Relaxed structures: Pd4S

In Pd4S, every S atom was replaced by O or Se. Each began in the structure of Pd4S, and the atoms and the lattice relaxed within its symmetry.

Pd4Se (P-421c), held on the lattice of Pd4S, relaxed in r2SCAN (VASP):
{"group": "P-42_1c", "cell": {"a": 5.153, "c": 5.626}, "sites": [["Pd", "8e", 0.1269, 0.732, 0.3457], ["Se", "2a", 0, 0, 0]]}

Pd4Se (P-421c), held on the lattice of Pd4S, relaxed in PBEsol (Quantum ESPRESSO):
{"group": "P-42_1c", "cell": {"a": 5.108, "c": 5.55}, "sites": [["Pd", "8e", 0.1247, 0.7316, 0.3463], ["Se", "2a", 0, 0, 0]]}
